Relaxed structures: In7P5Sb2

In In7P5Sb2, one In atom in 21 (site 6 of 7) was replaced by Fe, Zn or Ga. All runs used one cell of 42 atoms, in which the atoms and the lattice relaxed.

In7P5Sb2 (Cm), relaxed in r2SCAN:
{"group": "Cm", "cell": {"a": 7.452, "b": 4.299, "c": 24.866, "beta": 95.72}, "sites": [["In", "2a", 0.0013, 0, 0.0037], ["In", "2a", 0.0691, 0.5, 0.7073], ["In", "2a", 0.1457, 0, 0.4365], ["In", "2a", 0.2131, 0.5, 0.1393], ["In", "2a", 0.2897, 0, 0.8688], ["In", "2a", 0.3572, 0.5, 0.5715], ["In", "2a", 0.425, 0, 0.275], ["P", "2a", 0.0357, 0, 0.1074], ["P", "2a", 0.1797, 0, 0.5395], ["P", "2a", 0.2477, 0.5, 0.2431], ["P", "2a", 0.3239, 0, 0.9716], ["P", "2a", 0.3917, 0.5, 0.6753], ["Sb", "2a", 0.1071, 0.5, 0.8216], ["Sb", "2a", 0.4631, 0, 0.3894]]}

In7P5Sb2 (Cm), relaxed in PBEsol:
{"group": "Cm", "cell": {"a": 7.409, "b": 4.276, "c": 24.744, "beta": 95.72}, "sites": [["In", "2a", 0.0013, 0, 0.0037], ["In", "2a", 0.0691, 0.5, 0.7072], ["In", "2a", 0.1456, 0, 0.4367], ["In", "2a", 0.2131, 0.5, 0.1393], ["In", "2a", 0.2897, 0, 0.8689], ["In", "2a", 0.3572, 0.5, 0.5714], ["In", "2a", 0.425, 0, 0.2749], ["P", "2a", 0.0358, 0, 0.1074], ["P", "2a", 0.1798, 0, 0.5396], ["P", "2a", 0.2477, 0.5, 0.2431], ["P", "2a", 0.324, 0, 0.9718], ["P", "2a", 0.3918, 0.5, 0.6753], ["Sb", "2a", 0.107, 0.5, 0.8214], ["Sb", "2a", 0.463, 0, 0.3892]]}

Fe substituting for In (site 6 of 7) in In7P5Sb2 (Cm), 1 in 21, spin-polarized, relaxed in PBEsol:
42
Lattice="0.0008 7.3326 0.0001 6.3514 3.667 0.0003 -2.118 -1.2228 -24.6439" pbc="T T T"
P 0.012 0.007 -23.9
P 2.117 3.651 -23.899
P 4.221 7.34 -23.899
In 0.081 0.046 -21.366
In 2.116 3.572 -21.366
In 4.152 7.379 -21.366
Sb -0.001 4.888 -20.209
Sb 4.233 4.888 -20.209
Sb 2.116 1.221 -19.887
In 0 4.888 -17.37
In 4.234 4.888 -17.37
Fe 2.116 1.222 -17.323
P 0.161 2.35 -16.743
P 4.071 2.351 -16.742
P 2.117 6.297 -16.743
In 0.02 2.433 -14.202
In 4.214 2.433 -14.201
In 2.118 6.133 -14.202
P -0.015 -0.009 -13.364
P 2.117 3.684 -13.364
P 4.249 7.324 -13.363
In -0.007 -0.004 -10.854
In 2.117 3.676 -10.853
In 4.242 7.328 -10.853
Sb 2.117 1.222 -9.617
Sb -0.001 4.889 -9.596
Sb 4.234 4.888 -9.596
In 2.119 1.223 -6.789
In -0.001 4.889 -6.774
In 4.235 4.887 -6.774
P 0.002 2.443 -5.984
P 4.232 2.444 -5.974
P 2.118 6.113 -5.984
In 0.002 2.444 -3.425
In 4.233 2.444 -3.411
In 2.118 6.112 -3.425
P 0.004 0.002 -2.617
P 2.113 3.67 -2.617
P 4.236 7.328 -2.617
In 0.006 0.004 -0.061
In 2.112 3.67 -0.061
In 4.236 7.327 -0.061

Fe substituting for In (site 6 of 7) in In7P5Sb2 (Cm), 1 in 21, spin-polarized, relaxed in r2SCAN (second run):
42
Lattice="0.0026 7.3792 -0.0042 6.3944 3.6918 -0.0084 -2.1073 -1.2167 -24.7584" pbc="T T T"
P 0.038 0.022 -24.014
P 2.162 3.699 -24.032
P 4.287 7.402 -24.036
In 0.093 0.054 -21.458
In 2.16 3.621 -21.481
In 4.219 7.439 -21.485
Sb 0.03 4.927 -20.327
Sb 4.285 4.942 -20.331
Sb 2.163 1.249 -20.075
In 0.033 4.924 -17.473
In 4.283 4.946 -17.478
Fe 2.168 1.251 -17.393
P 0.129 2.402 -16.797
P 4.19 2.419 -16.812
P 2.147 6.29 -16.801
In 0.007 2.456 -14.26
In 4.251 2.454 -14.264
In 2.133 6.158 -14.265
P -0.009 -0.005 -13.409
P 2.132 3.697 -13.411
P 4.27 7.377 -13.415
In 0.001 0 -10.893
In 2.14 3.697 -10.895
In 4.274 7.384 -10.899
Sb 2.136 1.233 -9.656
Sb 4.271 4.925 -9.651
Sb 0.009 4.923 -9.647
In 2.136 1.233 -6.823
In 0.005 4.922 -6.816
In 4.268 4.922 -6.82
P 0.005 2.461 -6.012
P 4.266 2.463 -6.011
P 2.137 6.153 -6.016
In 0.005 2.462 -3.44
In 4.266 2.463 -3.436
In 2.137 6.152 -3.444
P 0.007 0.004 -2.635
P 2.133 3.694 -2.639
P 4.268 7.38 -2.643
In 0.01 0.006 -0.063
In 2.135 3.693 -0.066
In 4.268 7.381 -0.07

Zn substituting for In (site 6 of 7) in In7P5Sb2 (Cm), 1 in 21, spin-polarized, relaxed in r2SCAN:
42
Lattice="-0.0012 7.3806 -0.0001 6.39 3.6893 -0.0003 -2.1292 -1.2293 -24.7921" pbc="T T T"
P 0.008 0.004 -24.063
P 2.132 3.686 -24.062
P 4.257 7.384 -24.062
In 0.058 0.033 -21.512
In 2.126 3.616 -21.51
In 4.194 7.414 -21.51
Sb 0 4.921 -20.339
Sb 4.261 4.92 -20.339
Sb 2.131 1.23 -20.143
In 0 4.921 -17.474
In 4.26 4.92 -17.475
Zn 2.13 1.23 -17.396
P 0.092 2.408 -16.806
P 4.169 2.407 -16.806
P 2.13 6.256 -16.806
In 0.006 2.457 -14.269
In 4.254 2.456 -14.269
In 2.129 6.157 -14.269
P -0.005 -0.003 -13.417
P 2.13 3.696 -13.417
P 4.264 7.377 -13.417
In -0.003 -0.002 -10.901
In 2.129 3.693 -10.901
In 4.262 7.378 -10.901
Sb 2.131 1.23 -9.661
Sb -0.001 4.921 -9.654
Sb 4.26 4.92 -9.654
In 2.131 1.23 -6.829
In -0.001 4.921 -6.824
In 4.26 4.919 -6.824
P 0.001 2.46 -6.019
P 4.26 2.459 -6.016
P 2.129 6.151 -6.02
In 0.001 2.46 -3.447
In 4.26 2.46 -3.442
In 2.13 6.151 -3.447
P 0.003 0.001 -2.644
P 2.129 3.692 -2.644
P 4.261 7.378 -2.644
In 0.003 0.002 -0.071
In 2.13 3.692 -0.072
In 4.261 7.379 -0.072

Zn substituting for In (site 6 of 7) in In7P5Sb2 (Cm), 1 in 21, spin-polarized, relaxed in PBEsol:
42
Lattice="0.0002 7.3384 -0.0002 6.3555 3.6694 -0.0003 -2.1177 -1.2226 -24.684" pbc="T T T"
P 0.007 0.004 -23.958
P 2.121 3.665 -23.958
P 4.234 7.342 -23.958
In 0.066 0.038 -21.424
In 2.117 3.59 -21.423
In 4.168 7.377 -21.423
Sb 0.001 4.893 -20.242
Sb 4.238 4.893 -20.242
Sb 2.119 1.223 -20.027
In 0.001 4.893 -17.392
In 4.238 4.893 -17.393
Zn 2.119 1.223 -17.308
P 0.098 2.391 -16.739
P 4.141 2.391 -16.739
P 2.119 6.228 -16.739
In 0.006 2.443 -14.207
In 4.232 2.443 -14.207
In 2.119 6.122 -14.208
P -0.004 -0.003 -13.366
P 2.119 3.675 -13.366
P 4.242 7.336 -13.366
In -0.002 -0.001 -10.858
In 2.119 3.673 -10.858
In 4.241 7.337 -10.858
Sb 2.119 1.224 -9.616
Sb 0 4.893 -9.608
Sb 4.238 4.892 -9.608
In 2.119 1.224 -6.796
In -0.001 4.893 -6.79
In 4.237 4.891 -6.79
P 0.001 2.446 -5.993
P 4.236 2.446 -5.989
P 2.118 6.116 -5.994
In 0.001 2.446 -3.434
In 4.237 2.446 -3.428
In 2.119 6.116 -3.435
P 0.002 0.001 -2.632
P 2.117 3.671 -2.632
P 4.238 7.336 -2.632
In 0.002 0.001 -0.074
In 2.118 3.671 -0.074
In 4.239 7.337 -0.075

Zn substituting for In (site 6 of 7) in In7P5Sb2 (Cm), 1 in 21, spin-polarized, relaxed in HISS:
42
Lattice="0.0009 7.3315 -0.0003 6.3506 3.6665 -0.0005 -2.1155 -1.2214 -24.5997" pbc="T T T"
P 0.004 0.003 -23.89
P 2.118 3.662 -23.888
P 4.231 7.335 -23.888
In 0.048 0.028 -21.361
In 2.111 3.602 -21.359
In 4.176 7.359 -21.359
Sb 0.006 4.892 -20.169
Sb 4.241 4.891 -20.169
Sb 2.123 1.226 -20.006
In 0.004 4.89 -17.311
In 4.237 4.89 -17.311
Zn 2.12 1.224 -17.244
P 0.079 2.401 -16.654
P 4.16 2.402 -16.655
P 2.12 6.199 -16.654
In 0.008 2.442 -14.126
In 4.231 2.443 -14.127
In 2.12 6.117 -14.126
P -0.002 -0.001 -13.293
P 2.119 3.671 -13.293
P 4.24 7.331 -13.293
In 0.005 0.003 -10.786
In 2.124 3.672 -10.786
In 4.243 7.335 -10.786
Sb 2.114 1.22 -9.593
Sb -0.003 4.886 -9.588
Sb 4.231 4.886 -9.588
In 2.116 1.221 -6.8
In -0.001 4.887 -6.796
In 4.232 4.887 -6.796
P -0.001 2.443 -5.987
P 4.232 2.443 -5.984
P 2.116 6.11 -5.987
In 0 2.443 -3.442
In 4.233 2.444 -3.439
In 2.117 6.11 -3.442
P 0 0 -2.637
P 2.115 3.667 -2.638
P 4.234 7.33 -2.638
In 0 0 -0.091
In 2.115 3.667 -0.091
In 4.234 7.33 -0.091

Ga substituting for In (site 6 of 7) in In7P5Sb2 (Cm), 1 in 21, relaxed in r2SCAN:
42
Lattice="0.0068 7.4169 -0.0016 6.4334 3.7143 -0.0031 -2.1355 -1.2329 -24.6661" pbc="T T T"
P 0.018 0.01 -23.932
P 2.155 3.704 -23.934
P 4.292 7.431 -23.935
In 0.048 0.028 -21.387
In 2.157 3.674 -21.389
In 4.267 7.448 -21.39
Sb 0.01 4.948 -20.27
Sb 4.297 4.951 -20.271
Sb 2.15 1.242 -20.102
In 0.011 4.948 -17.457
In 4.298 4.952 -17.459
Ga 2.151 1.242 -17.412
P 0.114 2.414 -16.713
P 4.188 2.418 -16.714
P 2.155 6.309 -16.714
In 0.028 2.464 -14.145
In 4.273 2.467 -14.146
In 2.154 6.209 -14.147
P -0.011 -0.006 -13.343
P 2.15 3.73 -13.343
P 4.312 7.414 -13.345
In 0.001 0 -10.799
In 2.155 3.724 -10.799
In 4.309 7.421 -10.801
Sb 2.148 1.24 -9.636
Sb 0.008 4.947 -9.615
Sb 4.295 4.95 -9.616
In 2.147 1.24 -6.804
In 0.005 4.946 -6.791
In 4.293 4.948 -6.792
P 0.004 2.472 -5.998
P 4.288 2.476 -5.994
P 2.149 6.185 -6
In 0.005 2.472 -3.431
In 4.289 2.476 -3.425
In 2.151 6.185 -3.433
P 0.002 0.001 -2.63
P 2.144 3.713 -2.631
P 4.295 7.417 -2.633
In 0.005 0.003 -0.064
In 2.143 3.713 -0.066
In 4.294 7.416 -0.068

Ga substituting for In (site 6 of 7) in In7P5Sb2 (Cm), 1 in 21, relaxed in PBEsol:
42
Lattice="0.0027 7.3803 -0.0001 6.3956 3.6925 -0.0003 -2.1311 -1.2304 -24.5555" pbc="T T T"
P 0.01 0.006 -23.829
P 2.133 3.68 -23.829
P 4.257 7.387 -23.829
In 0.038 0.022 -21.298
In 2.134 3.649 -21.298
In 4.23 7.404 -21.298
Sb 0.002 4.92 -20.158
Sb 4.265 4.922 -20.159
Sb 2.131 1.231 -19.998
Ga 2.133 1.231 -17.307
In 0.003 4.921 -17.348
In 4.266 4.922 -17.348
P 0.105 2.401 -16.647
P 4.161 2.402 -16.647
P 2.134 6.271 -16.647
In 0.022 2.449 -14.088
In 4.244 2.45 -14.087
In 2.134 6.175 -14.088
P -0.015 -0.009 -13.292
P 2.132 3.709 -13.293
P 4.281 7.373 -13.293
In -0.006 -0.004 -10.766
In 2.133 3.702 -10.767
In 4.276 7.377 -10.767
Sb 2.133 1.231 -9.59
Sb 0.001 4.92 -9.563
Sb 4.264 4.921 -9.563
In 2.133 1.232 -6.769
In 0.002 4.921 -6.746
In 4.266 4.921 -6.746
P 0.003 2.459 -5.971
P 4.261 2.46 -5.964
P 2.134 6.154 -5.971
In 0.003 2.459 -3.415
In 4.262 2.461 -3.407
In 2.133 6.153 -3.416
P 0.001 0 -2.619
P 2.129 3.693 -2.619
P 4.266 7.377 -2.619
In 0.005 0.003 -0.066
In 2.128 3.694 -0.066
In 4.266 7.376 -0.066

Ga substituting for In (site 6 of 7) in In7P5Sb2 (Cm), 1 in 21, relaxed in HSE06:
42
Lattice="0.0127 7.4067 -0.0028 6.4335 3.7144 -0.0055 -2.1286 -1.229 -24.6197" pbc="T T T"
P 0.022 0.013 -23.886
P 2.162 3.704 -23.889
P 4.302 7.427 -23.892
In 0.056 0.033 -21.341
In 2.169 3.68 -21.346
In 4.284 7.445 -21.348
Sb 0.017 4.944 -20.233
Sb 4.303 4.95 -20.236
Sb 2.156 1.245 -20.076
Ga 2.155 1.244 -17.383
In 0.019 4.944 -17.426
In 4.304 4.951 -17.429
P 0.112 2.417 -16.682
P 4.199 2.424 -16.684
P 2.162 6.295 -16.685
In 0.034 2.463 -14.115
In 4.28 2.471 -14.117
In 2.163 6.204 -14.118
P -0.006 -0.003 -13.313
P 2.156 3.727 -13.317
P 4.318 7.41 -13.319
In 0.007 0.004 -10.769
In 2.161 3.722 -10.774
In 4.317 7.417 -10.777
Sb 2.149 1.241 -9.621
Sb 0.012 4.94 -9.602
Sb 4.297 4.947 -9.605
In 2.15 1.241 -6.8
In 0.013 4.941 -6.786
In 4.298 4.947 -6.789
P 0.008 2.47 -5.992
P 4.29 2.477 -5.989
P 2.156 6.179 -5.994
In 0.007 2.469 -3.428
In 4.29 2.477 -3.424
In 2.155 6.178 -3.431
P 0.002 0.001 -2.626
P 2.146 3.709 -2.629
P 4.298 7.411 -2.632
In 0.004 0.002 -0.063
In 2.145 3.709 -0.066
In 4.298 7.409 -0.069

Ga substituting for In (site 6 of 7) in In7P5Sb2 (Cm), 1 in 21, relaxed in HISS:
42
Lattice="0.0005 7.3652 -0.001 6.3792 3.6831 -0.0019 -2.1209 -1.2245 -24.376" pbc="T T T"
P 0.015 0.009 -23.642
P 2.132 3.675 -23.644
P 4.249 7.374 -23.645
In 0.046 0.026 -21.109
In 2.13 3.648 -21.112
In 4.225 7.386 -21.113
Sb 0.004 4.915 -20.048
Sb 4.259 4.911 -20.049
Sb 2.137 1.234 -19.881
In 0.002 4.911 -17.282
In 4.255 4.912 -17.283
Ga 2.129 1.229 -17.233
P 0.101 2.399 -16.515
P 4.155 2.399 -16.515
P 2.129 6.253 -16.516
In 0.021 2.446 -13.965
In 4.235 2.445 -13.966
In 2.129 6.161 -13.966
P -0.012 -0.007 -13.178
P 2.128 3.7 -13.176
P 4.269 7.359 -13.177
In 0 0 -10.647
In 2.134 3.694 -10.644
In 4.266 7.366 -10.645
Sb 2.131 1.23 -9.532
Sb 0.006 4.914 -9.514
Sb 4.259 4.913 -9.515
In 2.126 1.228 -6.744
In -0.002 4.91 -6.733
In 4.251 4.909 -6.734
P 0 2.453 -5.935
P 4.25 2.454 -5.931
P 2.125 6.139 -5.936
In 0.002 2.455 -3.394
In 4.253 2.455 -3.388
In 2.128 6.14 -3.395
P 0.003 0.002 -2.598
P 2.125 3.685 -2.6
P 4.255 7.362 -2.6
In 0.004 0.003 -0.053
In 2.122 3.685 -0.055
In 4.253 7.36 -0.056
